Relaxed structures: GeO2

Biaxial strain was applied to GeO2 in the (001) plane. Positive strain is tensile. The atoms and the rest of the lattice relaxed, so that the only stress is the imposed one.

GeO2 (P42/mnm), +2% biaxial strain in the (001) plane, relaxed in PBE (VASP):
{"group": "P4_2/mnm", "cell": {"a": 4.576, "c": 2.876}, "sites": [["Ge", "2a", 0, 0, 0], ["O", "4f", 0.1909, 0.8091, 0.5]]}

GeO2 (P42/mnm), +2% biaxial strain in the (001) plane, other dimensions held, relaxed in PBE (VASP):
{"group": "P4_2/mnm", "cell": {"a": 4.576, "c": 2.908}, "sites": [["Ge", "2a", 0, 0, 0], ["O", "4f", 0.1908, 0.8092, 0.5]]}
